CoTeBr (C2/m)

The starting structure is a calculated one, made by putting other elements into a structure from the Materials Project or the Crystallography Open Database and relaxing it with the learned potential PET-OMat.

Method
The geometry is from r2SCAN+rVV10 (our DFT code, 500 eV cutoff) under symmetry constraints. Single-point runs followed with the hybrid HSE06 (our DFT code) and the hybrid N12-SX (VASP). Values from rVV10 (our DFT code) follow a separate relaxation.

Computing times, on virtual CPUs of a shared AMD EPYC server
Method | k-points | One run
r2SCAN+rVV10 (our DFT code) | 7×5×7 | 57 s on 1 CPU
r2SCAN+rVV10 (VASP) | 7×5×7 | not given
rVV10 (our DFT code) | 7×5×7 | 42 s on 1 CPU
r2SCAN (our DFT code) | 7×5×7 | 30 s on 1 CPU
HSE06 (our DFT code) | 4×3×4 | 54 s on 1 CPU
N12-SX (VASP) | 4×3×4 | not given
PBEsol+DMFT (w2dynamics) | 10×6×10 | not given
One run is the wall time to compute the 6-atom cell from scratch, at fixed geometry with those k-points, plus any analysis of its bands, orbitals and charges, which differs between methods. DMFT's k-points and times are for primitive cells, which can have fewer atoms, and one run covers its bands and all the iterations of its loop.

The properties listed below are for a state with no moment on Co. Spin-orbit coupling is left out of the properties listed below, though the crystal holds Te. The formation energy's elemental references include the Br2 molecule. N12-SX is a screened hybrid of the Minnesota family, on a nonseparable gradient form that was fitted to molecules and solids.

Properties
Property | Method and value
Band gap (eV) | r2SCAN+rVV10 gives 0.79, HSE06 gives 1.34, rVV10 gives 0.31, N12-SX gives 1.38
Formation energy (eV/atom) | r2SCAN+rVV10 gives −0.420, rVV10 gives −0.376
Volume per atom (Å³) | r2SCAN+rVV10 gives 23.18, rVV10 gives 23.73
Bulk modulus (GPa) | rVV10 gives 37
Harmonic-mean hole mass (m_e) | rVV10 gives 1.32
Shear modulus (GPa) | rVV10 gives 18

In r2SCAN+rVV10 the gap is indirect; the valence edge is mainly Co d and Br p; the conduction edge is mainly Co d. Dynamical mean-field theory (PBEsol+DMFT in w2dynamics; U = 8.1 eV and J = 0.88 eV on Co d; a static U of 3 eV on Br p and 2 eV on Te p) describes the paramagnet at 600 K. Such results depend on U and J, and a gap is typically 0.6 eV off. The paramagnet is an insulator, whose states are 83% Co d just below the gap and 51% just above. It has a gap of about 0.4 eV and no large unscreened d moment.

Stability
At 0 K, rVV10 finds no imaginary vibration at the zone centre.

Structure
The crystal is monoclinic (C2/m). Its primitive cell in POSCAR format:
CoTeBr
1.0
0 3.5911 0
-2.6451 0 5.8777
6.6872 -1.7956 -0.2148
Co Br Te
2 2 2
Direct
0.25 0.246 0.5
0.75 0.754 0.5
0.3648 0.0277 0.7296
0.6352 0.9723 0.2704
0.1414 0.4778 0.2827
0.8586 0.5222 0.7173

Co has 3 Br at 2.50 to 2.51 and 3 Te at 2.50 Å.